Relaxed structures: Ni4SiGe3

Superlattices of Ni4SiGe3 and Pd4SiGe3 were built with (100) interfaces. Each has n planes of Ni and then n of Pd, and n was varied. Indices refer to the conventional cell of the ordered crystal (Pm). Each stands free: its atoms and lattice relaxed, so the two kinds of layer share one in-plane lattice. The two pure crystals are given unstrained, in the same structure.

Ni2Pd2SiGe3 (Pm), 1 + 1 superlattice, relaxed in r2SCAN (VASP):
{"group": "Pm", "cell": {"a": 5.53, "b": 3.473, "c": 6.002, "beta": 90.28}, "sites": [["Ge", "1a", 0.2912, 0, 0.9225], ["Ge", "1a", 0.8333, 0, 0.5861], ["Ge", "1b", 0.1701, 0.5, 0.4136], ["Ni", "1a", 0.9845, 0, 0.1855], ["Ni", "1b", 0.0012, 0.5, 0.8168], ["Pd", "1a", 0.5064, 0, 0.2983], ["Pd", "1b", 0.505, 0.5, 0.6989], ["Si", "1b", 0.7082, 0.5, 0.0783]]}

Ni2Pd2SiGe3 (Pm), 1 + 1 superlattice, relaxed in PBEsol (VASP):
{"group": "Pm", "cell": {"a": 5.511, "b": 3.465, "c": 5.944, "beta": 90.31}, "sites": [["Ge", "1a", 0.2938, 0, 0.9212], ["Ge", "1a", 0.8338, 0, 0.5886], ["Ge", "1b", 0.1703, 0.5, 0.4107], ["Ni", "1a", 0.9828, 0, 0.1833], ["Ni", "1b", 0.0028, 0.5, 0.8192], ["Pd", "1a", 0.5046, 0, 0.3014], ["Pd", "1b", 0.5066, 0.5, 0.696], ["Si", "1b", 0.7053, 0.5, 0.0796]]}

Ni2Pd2SiGe3 (Pm), 2 + 2 superlattice, relaxed in r2SCAN (VASP):
{"group": "Pm", "cell": {"a": 6.02, "b": 3.483, "c": 11.012, "beta": 90.0}, "sites": [["Ge", "1a", 0.0748, 0, 0.6575], ["Ge", "1a", 0.0822, 0, 0.1541], ["Ge", "1a", 0.4155, 0, 0.9267], ["Ge", "1a", 0.4198, 0, 0.3848], ["Ge", "1b", 0.5774, 0.5, 0.5926], ["Ge", "1b", 0.5888, 0.5, 0.0992], ["Ni", "1a", 0.7073, 0, 0.242], ["Ni", "1a", 0.811, 0, 0.002], ["Ni", "1b", 0.1872, 0.5, 0.0087], ["Ni", "1b", 0.2996, 0.5, 0.2447], ["Pd", "1a", 0.6981, 0, 0.7612], ["Pd", "1a", 0.8089, 0, 0.4847], ["Pd", "1b", 0.1873, 0.5, 0.4906], ["Pd", "1b", 0.3021, 0.5, 0.7618], ["Si", "1b", 0.9191, 0.5, 0.8645], ["Si", "1b", 0.9211, 0.5, 0.3251]]}

Ni2Pd2SiGe3 (Pm), 2 + 2 superlattice, relaxed in PBEsol (VASP):
{"group": "Pm", "cell": {"a": 5.957, "b": 3.478, "c": 10.972, "beta": 90.0}, "sites": [["Ge", "1a", 0.0764, 0, 0.658], ["Ge", "1a", 0.0848, 0, 0.1548], ["Ge", "1a", 0.4129, 0, 0.9267], ["Ge", "1a", 0.4178, 0, 0.3866], ["Ge", "1b", 0.5792, 0.5, 0.5922], ["Ge", "1b", 0.5918, 0.5, 0.0982], ["Ni", "1a", 0.7036, 0, 0.2415], ["Ni", "1a", 0.8137, 0, 0.0008], ["Ni", "1b", 0.1842, 0.5, 0.0093], ["Ni", "1b", 0.3035, 0.5, 0.2455], ["Pd", "1a", 0.6951, 0, 0.7598], ["Pd", "1a", 0.811, 0, 0.4838], ["Pd", "1b", 0.1856, 0.5, 0.4919], ["Pd", "1b", 0.3043, 0.5, 0.7627], ["Si", "1b", 0.9173, 0.5, 0.8626], ["Si", "1b", 0.9188, 0.5, 0.3255]]}

Pd4SiGe3 (Pm), relaxed in r2SCAN (VASP):
{"group": "Pm", "cell": {"a": 5.709, "b": 3.552, "c": 6.24, "beta": 90.06}, "sites": [["Ge", "1a", 0.1816, 0, 0.5785], ["Ge", "1a", 0.6822, 0, 0.9243], ["Ge", "1b", 0.8158, 0.5, 0.4217], ["Pd", "1a", 0.0115, 0, 0.1868], ["Pd", "1a", 0.4968, 0, 0.3014], ["Pd", "1b", 0.0019, 0.5, 0.8159], ["Pd", "1b", 0.4947, 0.5, 0.6946], ["Si", "1b", 0.3154, 0.5, 0.0767]]}
